Relaxed structures: HgGaCl4

Hydrostatic pressure was applied to HgGaCl4. The atoms and the lattice relaxed at each pressure.

HgGaCl4 (P-1), relaxed in rev-vdW-DF2 (Quantum ESPRESSO) (doubtful: two programs disagree under rev-vdW-DF2):
{"group": "P-1", "cell": {"a": 6.39, "b": 6.472, "c": 9.321, "alpha": 83.44, "beta": 74.38, "gamma": 62.04}, "sites": [["Cl", "2i", 0.1076, 0.8298, 0.6683], ["Cl", "2i", 0.2524, 0.4657, 0.3342], ["Cl", "2i", 0.3278, 0.8316, 0.996], ["Cl", "2i", 0.4175, 0.1704, 0.677], ["Ga", "2i", 0.3821, 0.853, 0.7528], ["Hg", "2i", 0.0646, 0.4893, 0.1215]]}

HgGaCl4 (P-1), relaxed in PBEsol+D3(BJ) (SIESTA):
{"group": "P-1", "cell": {"a": 6.054, "b": 6.057, "c": 9.07, "alpha": 71.46, "beta": 81.99, "gamma": 61.53}, "sites": [["Cl", "2i", 0.1524, 0.9296, 0.3326], ["Cl", "2i", 0.1603, 0.6749, 0.0029], ["Cl", "2i", 0.1869, 0.423, 0.6626], ["Cl", "2i", 0.4986, 0.2449, 0.3419], ["Ga", "2i", 0.1502, 0.6241, 0.2568], ["Hg", "2i", 0.4904, 0.0814, 0.1157]]}

HgGaCl4 (P-1), at 1 GPa, relaxed in HSE06+D3 (VASP) (doubtful: two programs disagree under rev-vdW-DF2):
{"group": "P-1", "cell": {"a": 6.351, "b": 6.418, "c": 9.197, "alpha": 83.63, "beta": 74.54, "gamma": 62.26}, "sites": [["Cl", "2i", 0.1104, 0.8304, 0.6666], ["Cl", "2i", 0.2535, 0.4622, 0.3351], ["Cl", "2i", 0.3288, 0.8311, 0.9951], ["Cl", "2i", 0.418, 0.1702, 0.6773], ["Ga", "2i", 0.3837, 0.8531, 0.7517], ["Hg", "2i", 0.062, 0.4865, 0.1239]]}

HgGaCl4 (P-1), at 1 GPa, relaxed in rev-vdW-DF2 (Quantum ESPRESSO) (doubtful: two programs disagree under rev-vdW-DF2):
{"group": "P-1", "cell": {"a": 6.271, "b": 6.272, "c": 9.151, "alpha": 74.14, "beta": 83.62, "gamma": 62.08}, "sites": [["Cl", "2i", 0.157, 0.9048, 0.3341], ["Cl", "2i", 0.165, 0.6716, 0.0041], ["Cl", "2i", 0.1762, 0.429, 0.6718], ["Cl", "2i", 0.4775, 0.2494, 0.3406], ["Ga", "2i", 0.1464, 0.616, 0.2519], ["Hg", "2i", 0.49, 0.0657, 0.123]]}

HgGaCl4 (P-1), at 1 GPa, relaxed in r2SCAN+D3(BJ) (VASP) (doubtful: two programs disagree under rev-vdW-DF2):
{"group": "P-1", "cell": {"a": 6.223, "b": 6.26, "c": 9.129, "alpha": 74.13, "beta": 83.59, "gamma": 61.93}, "sites": [["Cl", "2i", 0.1577, 0.9024, 0.3339], ["Cl", "2i", 0.1642, 0.6718, 0.0065], ["Cl", "2i", 0.1761, 0.4282, 0.6709], ["Cl", "2i", 0.4771, 0.2495, 0.3398], ["Ga", "2i", 0.147, 0.6148, 0.2532], ["Hg", "2i", 0.4885, 0.0662, 0.1227]]}

HgGaCl4 (P-1), at 1 GPa, relaxed in PBEsol+D3(BJ) (SIESTA):
{"group": "P-1", "cell": {"a": 5.984, "b": 6.008, "c": 8.977, "alpha": 71.07, "beta": 81.89, "gamma": 61.43}, "sites": [["Cl", "2i", 0.1484, 0.9356, 0.3335], ["Cl", "2i", 0.1574, 0.6755, 0.0031], ["Cl", "2i", 0.1891, 0.4262, 0.6597], ["Cl", "2i", 0.4961, 0.757, 0.6555], ["Ga", "2i", 0.1504, 0.6243, 0.26], ["Hg", "2i", 0.4907, 0.0851, 0.1148]]}

HgGaCl4 (P-1), at 2 GPa, relaxed in HSE06+D3 (VASP):
{"group": "P-1", "cell": {"a": 6.246, "b": 6.26, "c": 9.062, "alpha": 83.79, "beta": 74.31, "gamma": 62.33}, "sites": [["Cl", "2i", 0.0999, 0.84, 0.6651], ["Cl", "2i", 0.2514, 0.4727, 0.3401], ["Cl", "2i", 0.3295, 0.8331, 0.9953], ["Cl", "2i", 0.4274, 0.1738, 0.6731], ["Ga", "2i", 0.385, 0.8528, 0.7482], ["Hg", "2i", 0.063, 0.4877, 0.125]]}

HgGaCl4 (P-1), at 2 GPa, relaxed in rev-vdW-DF2 (Quantum ESPRESSO):
{"group": "P-1", "cell": {"a": 6.148, "b": 6.202, "c": 9.039, "alpha": 73.91, "beta": 83.67, "gamma": 62.05}, "sites": [["Cl", "2i", 0.1498, 0.9118, 0.3352], ["Cl", "2i", 0.1632, 0.6717, 0.0034], ["Cl", "2i", 0.1803, 0.4346, 0.6691], ["Cl", "2i", 0.4836, 0.2468, 0.3447], ["Ga", "2i", 0.146, 0.6154, 0.2544], ["Hg", "2i", 0.4895, 0.0674, 0.1235]]}

HgGaCl4 (P-1), at 2 GPa, relaxed in r2SCAN+D3(BJ) (VASP):
{"group": "P-1", "cell": {"a": 6.114, "b": 6.191, "c": 9.025, "alpha": 73.92, "beta": 83.67, "gamma": 61.93}, "sites": [["Cl", "2i", 0.1509, 0.9087, 0.3349], ["Cl", "2i", 0.1625, 0.6718, 0.0058], ["Cl", "2i", 0.1799, 0.4336, 0.6685], ["Cl", "2i", 0.4824, 0.2471, 0.3436], ["Ga", "2i", 0.1462, 0.6141, 0.2554], ["Hg", "2i", 0.4878, 0.0676, 0.1234]]}

HgGaCl4 (P-1), at 2 GPa, relaxed in PBEsol+D3(BJ) (SIESTA):
{"group": "P-1", "cell": {"a": 5.928, "b": 5.968, "c": 8.906, "alpha": 70.78, "beta": 81.86, "gamma": 61.35}, "sites": [["Cl", "2i", 0.1458, 0.9403, 0.3344], ["Cl", "2i", 0.1549, 0.6765, 0.0033], ["Cl", "2i", 0.1915, 0.4276, 0.6577], ["Cl", "2i", 0.4924, 0.7586, 0.6535], ["Ga", "2i", 0.1503, 0.6248, 0.2627], ["Hg", "2i", 0.4889, 0.0897, 0.1136]]}

HgGaCl4 (P-1), at 4 GPa, relaxed in HSE06+D3 (VASP):
{"group": "P-1", "cell": {"a": 6.057, "b": 6.122, "c": 8.895, "alpha": 73.81, "beta": 83.82, "gamma": 62.26}, "sites": [["Cl", "2i", 0.1478, 0.9131, 0.336], ["Cl", "2i", 0.1637, 0.6706, 0.0043], ["Cl", "2i", 0.181, 0.4359, 0.668], ["Cl", "2i", 0.4834, 0.2475, 0.3461], ["Ga", "2i", 0.1461, 0.6146, 0.2563], ["Hg", "2i", 0.4861, 0.068, 0.1249]]}

HgGaCl4 (P-1), at 4 GPa, relaxed in rev-vdW-DF2 (Quantum ESPRESSO):
{"group": "P-1", "cell": {"a": 5.979, "b": 6.109, "c": 8.881, "alpha": 73.55, "beta": 83.71, "gamma": 61.96}, "sites": [["Cl", "2i", 0.1412, 0.9204, 0.3365], ["Cl", "2i", 0.1608, 0.6724, 0.0016], ["Cl", "2i", 0.1869, 0.4403, 0.666], ["Cl", "2i", 0.4896, 0.243, 0.3501], ["Ga", "2i", 0.1448, 0.6157, 0.2571], ["Hg", "2i", 0.4873, 0.0714, 0.1236]]}

HgGaCl4 (P-1), at 4 GPa, relaxed in r2SCAN+D3(BJ) (VASP):
{"group": "P-1", "cell": {"a": 5.955, "b": 6.105, "c": 8.873, "alpha": 73.64, "beta": 83.78, "gamma": 61.86}, "sites": [["Cl", "2i", 0.1434, 0.9161, 0.3362], ["Cl", "2i", 0.1608, 0.6725, 0.0035], ["Cl", "2i", 0.1848, 0.4394, 0.666], ["Cl", "2i", 0.4889, 0.2434, 0.3487], ["Ga", "2i", 0.1462, 0.6142, 0.2571], ["Hg", "2i", 0.4862, 0.0699, 0.1241]]}

HgGaCl4 (P-1), at 4 GPa, relaxed in PBEsol+D3(BJ) (SIESTA):
{"group": "P-1", "cell": {"a": 5.843, "b": 5.902, "c": 8.774, "alpha": 70.64, "beta": 79.73, "gamma": 61.13}, "sites": [["Cl", "2i", 0.143, 0.283, 0.6654], ["Cl", "2i", 0.1493, 0.6827, 0.9953], ["Cl", "2i", 0.1951, 0.0831, 0.3464], ["Cl", "2i", 0.4848, 0.4134, 0.3485], ["Ga", "2i", 0.1508, 0.8927, 0.7323], ["Hg", "2i", 0.4892, 0.2075, 0.8893]]}
